Relaxed structures: Sr2LaRuO6

Biaxial strain was applied to Sr2LaRuO6 in the (11-20) plane. Positive strain is tensile. Indices refer to the conventional cell of the ordered crystal (R-3). The atoms and the rest of the lattice relaxed, so that the only stress is the imposed one.

Sr2LaRuO6 (R-3), -3% biaxial strain in the (11-20) plane, spin-polarized, relaxed in PBE (Quantum ESPRESSO):
{"group": "P-1", "cell": {"a": 5.714, "b": 5.782, "c": 5.82, "alpha": 64.79, "beta": 62.44, "gamma": 62.44}, "sites": [["La", "1a", 0, 0, 0], ["O", "2i", 0.1863, 0.3573, 0.7076], ["O", "2i", 0.2773, 0.8201, 0.6357], ["O", "2i", 0.3633, 0.7014, 0.1883], ["Ru", "1h", 0.5, 0.5, 0.5], ["Sr", "2i", 0.2567, 0.2601, 0.2706]]}

Sr2LaRuO6 (R-3), -1.5% biaxial strain in the (11-20) plane, spin-polarized, relaxed in PBE (Quantum ESPRESSO):
{"group": "P-1", "cell": {"a": 5.802, "b": 5.837, "c": 5.853, "alpha": 63.38, "beta": 62.2, "gamma": 62.22}, "sites": [["La", "1a", 0, 0, 0], ["O", "2i", 0.1871, 0.3585, 0.709], ["O", "2i", 0.2837, 0.8158, 0.6382], ["O", "2i", 0.3613, 0.7058, 0.1884], ["Ru", "1h", 0.5, 0.5, 0.5], ["Sr", "2i", 0.2604, 0.2626, 0.2678]]}

Sr2LaRuO6 (R-3), +1.5% biaxial strain in the (11-20) plane, spin-polarized, relaxed in PBE (Quantum ESPRESSO):
{"group": "P-1", "cell": {"a": 5.926, "b": 5.944, "c": 5.979, "alpha": 61.75, "beta": 61.77, "gamma": 60.57}, "sites": [["La", "1a", 0, 0, 0], ["O", "2i", 0.188, 0.7149, 0.3575], ["O", "2i", 0.2873, 0.6401, 0.8105], ["O", "2i", 0.3574, 0.192, 0.7049], ["Ru", "1h", 0.5, 0.5, 0.5], ["Sr", "2i", 0.2602, 0.2659, 0.2689]]}

Sr2LaRuO6 (R-3), +3% biaxial strain in the (11-20) plane, spin-polarized, relaxed in PBE (Quantum ESPRESSO):
{"group": "P-1", "cell": {"a": 5.902, "b": 5.963, "c": 6.067, "alpha": 118.43, "beta": 90.21, "gamma": 119.28}, "sites": [["La", "1a", 0, 0, 0], ["O", "2i", 0.196, 0.5513, 0.301], ["O", "2i", 0.2798, 0.0918, 0.355], ["O", "2i", 0.3603, 0.0767, 0.809], ["Ru", "1f", 0.5, 0, 0.5], ["Sr", "2i", 0.266, 0.5202, 0.7261]]}

Sr2LaRuO6 (R-3), +3% biaxial strain in the (11-20) plane, other dimensions held, spin-polarized, relaxed in PBE (Quantum ESPRESSO):
{"group": "P-1", "cell": {"a": 6.021, "b": 6.021, "c": 6.067, "alpha": 61.75, "beta": 61.75, "gamma": 60.5}, "sites": [["La", "1a", 0, 0, 0], ["O", "2i", 0.191, 0.7121, 0.3559], ["O", "2i", 0.2901, 0.6434, 0.8064], ["O", "2i", 0.356, 0.1949, 0.7033], ["Ru", "1h", 0.5, 0.5, 0.5], ["Sr", "2i", 0.2641, 0.2683, 0.2737]]}
